Crystal record: LaPtSiN (P4/nmm)

This crystal was modelled from LaRhSiN (P4/nmm) by replacing Rh by Pt.

r2SCAN: meta-GGA DFT (our DFT code), gave the structure
HSE06: hybrid DFT (our DFT code), relaxed for itself
PBEsol: plane-wave DFT (our DFT code), relaxed for itself

Computing times, on virtual CPUs of a shared AMD EPYC server
Method | k-points | One run
r2SCAN (our DFT code) | 9×9×4 | 55 s on 1 CPU
PBEsol (our DFT code) | 9×9×4 | 24 s on 1 CPU
r2SCAN+SOC (our DFT code) | 9×9×4 | 1.8 min on 1 CPU
r2SCAN-L (VASP) | 9×9×4 | not given
HSE06 (our DFT code) | 7×7×3 | 89 s on 2 CPUs
HISS (our DFT code) | 7×7×3 | 77 s on 2 CPUs
One run is the wall time to compute the 8-atom cell from scratch, at fixed geometry with those k-points, plus any analysis of its bands, orbitals and charges, which differs between methods.

The resistivity is only the part that phonons cause in a perfect, ordered crystal, by the Boltzmann equation with harmonic phonons and no thermal expansion. In tests, half of 74 compounds measured 1.1 to 2 times r2SCAN's value, or 1.2 to 2.1 times PBEsol's, in part from their defects. A quarter measured more, carbides often several times as much, and a few about a third less than was computed. Spin-orbit coupling is left out, and can matter with Pt: in tests with Ta, W, Re, Ir and Pt, leaving it out put the resistivity 4 to 36% low. The mean over directions is the inverse of the mean conductivity, and is near a polycrystal's value. HSE06 tends to make a metal's bands too wide and its moments too large, so a GGA is often nearer to measurement.

The crystal is tetragonal (P4/nmm). Its primitive cell in extended XYZ format, in Å:
8
Lattice="3.9754 0 0 0 3.9754 0 0 0 8.4816" pbc="T T T"
N 1.988 0 5.353
N 0 1.988 3.129
Si 1.988 0 7.087
Si 0 1.988 1.395
Pt 0 0 0
Pt 1.988 1.988 0
La 1.988 0 2.926
La 0 1.988 5.555

Method | Formation energy (eV/atom) | Volume per atom (Å³) | Resistivity from phonons at 300 K (mean over directions), in μΩ cm | Bulk modulus (GPa)
r2SCAN | −1.368 | 16.75 | 37.5 | n/a
HSE06 | −1.339 | 16.52 | n/a | 158
PBEsol | −1.301 | 16.37 | 31.2 | 159

It has no band gap in r2SCAN, and the states at the Fermi level are mainly Pt d and La d. It has none in HSE06 or HISS either.

At 0 K, r2SCAN finds no imaginary vibration in a supercell of 144 atoms.